Crystal record: Pt4GeSi3 (Pmc21)

This crystal was derived from Ni4GeSi3 (Pmc21; itself made from NiSi by substitution) by replacing Ni by Pt.

PBEsol: plane-wave DFT (VASP), gave the structure
SevenNet-0: machine-learned potential, relaxed for itself

Computing times, on virtual CPUs of a shared server
Method | k-points | One run
PBEsol (VASP) | 9×3×6 | 2.1 min on 6 CPUs
rSCAN (VASP) | 9×3×6 | 3.8 min on 16 CPUs
SevenNet-0 | n/a | under 1 s on 1 CPU
One run is the wall time to compute the 16-atom cell from scratch, at fixed geometry with those k-points, plus any analysis of its bands, orbitals and charges, which differs between methods.

The density of states is a broadened average over interpolated bands, and can be 20% or more from the value at the Fermi level itself.

data_Pt4GeSi3
_symmetry_space_group_name_H-M 'Pmc21'
_symmetry_Int_Tables_number 26
_cell_length_a 3.621
_cell_length_b 11.959
_cell_length_c 5.625
_cell_angle_alpha 90
_cell_angle_beta 90
_cell_angle_gamma 90
loop_
_atom_site_label
_atom_site_fract_x
_atom_site_fract_y
_atom_site_fract_z
Si1 0.5 0.0818 0.818
Si2 0 0.6659 0.1804
Si3 0.5 0.416 0.3213
Pt1 0.5 0.2233 0.5097
Pt2 0 0.0282 0.5022
Pt3 0.5 0.7135 0.4955
Pt4 0 0.5249 0.493
Ge1 0 0.1705 0.1798

Property | Method and value
Formation energy (eV/atom) | PBEsol gives −0.675, SevenNet-0 gives −0.634
Volume per atom (Å³) | PBEsol gives 15.22, SevenNet-0 gives 15.96
Density of states within 0.4 eV of E_F (states/eV per atom) | PBEsol gives 0.25

It has no band gap in PBEsol.

At 0 K, SevenNet-0 finds a vibration that is very soft or unstable.